Tetragonal CuIr2Al4 from first principles

CuIr2Al4 was built from FeCo2Al4 (I4/mmm) by replacing Co by Ir, then rearranging the Fe and Ir atoms into a pattern of space group P4/mmm, then replacing Fe by Cu.

Method
The geometry is from r2SCAN (VASP, 500 eV cutoff) under symmetry constraints. Values from PBEsol (GPAW) and the machine-learned potential PET-OMat-S follow a separate relaxation.

Computing times, on virtual CPUs of a shared Intel Xeon server
Method | k-points | One run
r2SCAN (VASP) | 5×5×5 | not given
r2SCAN (GPAW) | 5×5×5 | 91 s on 6 CPUs
PBEsol (GPAW) | 5×5×5 | 1.9 min on 2 CPUs
OFR2 (VASP) | 5×5×5 | not given
PET-OMat-S | n/a | under 1 s on 1 CPU
One run is the wall time to compute the 14-atom cell from scratch, at fixed geometry with those k-points, plus any analysis of its bands, orbitals and charges, which differs between methods.

The density of states is a broadened average over interpolated bands, and can be 20% or more from the value at the Fermi level itself.

Structure
{"space_group": "P4/mmm (No. 123)", "abc_angstrom": [5.882, 5.882, 5.977], "angles": [90, 90, 90], "sites": [["Al", "8r", 0.2514, 0.2514, 0.2501], ["Cu", "2f", 0, 0.5, 0], ["Ir", "2e", 0, 0.5, 0.5], ["Ir", "1c", 0.5, 0.5, 0], ["Ir", "1b", 0, 0, 0.5]]}

Stability
At 0 K, PET-OMat-S finds no imaginary vibration at the zone centre.

Properties
Property | Method and value
Formation energy (eV/atom) | r2SCAN gives −0.664, PBEsol gives −0.552, PET-OMat-S gives −0.595
Volume per atom (Å³) | r2SCAN gives 14.77, PBEsol gives 14.78, PET-OMat-S gives 15.23
Bulk modulus (GPa) | PET-OMat-S gives 143
Density of states within 0.4 eV of E_F (states/eV per atom) | r2SCAN gives 0.33, PBEsol gives 0.36

It has no band gap in r2SCAN.